Crystal record: Nd3Co3Ga (Cmcm)

The starting structure is Materials Project mp-1103877.

VASP relaxed the atoms and the lattice in PBE, with PBE PAW potentials (Co, Ga_d, Nd_3), a 520 eV cutoff, Gaussian smearing of 0.1 eV and 6×3×2 k-points along the computed cell's own vectors. The spins are collinear and spin–orbit coupling is left out, so no moment has an orbital part. An atom's moment is the part within a sphere round it, so the atoms' moments needn't add up to the cell's. In a test, such moments on V to Ni lay typically 0.2 to 0.4 μB from measured ordered moments. In a test, a search of spin orders like the one below ended with antiparallel spins for three in four known antiferromagnets, and with parallel ones for seven in eight ferromagnets.

Computing times, on virtual CPUs of a shared server
Method | k-points | Work | Runs | Total CPU time
PBE (VASP) | 6×3×2 | 1 cell of 28 atoms, relaxed | 10 | 22 h
A total includes any relaxation, mostly from another method's geometry, and further runs for band edges, spin states, other properties or references, whose cells and meshes can differ.

The 4f electrons of Nd are frozen in the core, as in Nd³⁺, so no computed moment includes theirs. By Hund's rules the free ion has 3.27 μB, from spin and orbit together, and a crystal's field can lower that. The PBE formation energy is against the pure elements, each relaxed by the same method, and has no fitted corrections. In a test on known compounds, such values lay typically 0.05 eV per atom from measured enthalpies, and over 0.18 in one case of ten. It doesn't show whether the crystal is stable against other compounds.

The crystal is orthorhombic (Cmcm). Its 28-atom cell in extended XYZ format, in Å:
28
Lattice="-4.2372 0 0 0 10.2573 0 0 0 -13.1715" pbc="T T T"
Co -2.119 4.327 -7.839
Co -2.119 5.93 -5.332
Co -2.119 4.327 -11.918
Co -2.119 5.93 -1.253
Co -2.119 3.212 -9.879
Co -2.119 7.045 -3.293
Co 0 9.456 -7.839
Co 0 0.802 -5.332
Co 0 9.456 -11.918
Co 0 0.802 -1.253
Co 0 8.341 -9.879
Co 0 1.917 -3.293
Ga -2.119 0 -6.586
Ga -2.119 0 0
Ga 0 5.129 -6.586
Ga 0 5.129 0
Nd -2.119 7.288 -7.931
Nd -2.119 2.97 -5.24
Nd -2.119 7.288 -11.826
Nd -2.119 2.97 -1.346
Nd -2.119 0.033 -9.879
Nd -2.119 10.224 -3.293
Nd 0 2.159 -7.931
Nd 0 8.098 -5.24
Nd 0 2.159 -11.826
Nd 0 8.098 -1.346
Nd 0 5.161 -9.879
Nd 0 5.096 -3.293

Spin moments in μB, without the 4f electrons of Nd, in the same order of atoms:
PBE: 0.62 0.62 0.62 0.62 0.84 0.84 −0.62 −0.62 −0.62 −0.62 −0.84 −0.84 0.02 0.02 −0.02 −0.02 0.01 0.01 0.01 0.01 0.03 0.03 −0.01 −0.01 −0.01 −0.01 −0.03 −0.03

Net spin moment of the 28-atom cell, without the 4f electrons of Nd: PBE gives 0.00 μB
Formation energy: PBE gives −0.223 eV/atom
Volume: PBE gives 20.44 Å³ per atom

In PBE the state given has antiparallel spins that cancel, and no gap or one of under 0.1 eV. Its spins started with sizes of 2.5 μB on Co. The cell was doubled to hold this order. The crystal was first relaxed from a start with parallel spins, and two other patterns of signs were then tried at that geometry. The lower lay 5 meV per atom of Co below the first state, so it was relaxed in its turn and is the one given. The first had parallel spins, with a net moment of 6.09 μB for this cell. So small a difference leaves the true order open. The relaxation kept the symmetry of the atoms and their starting spins. Any distortions of under 0.02 Å were then averaged out.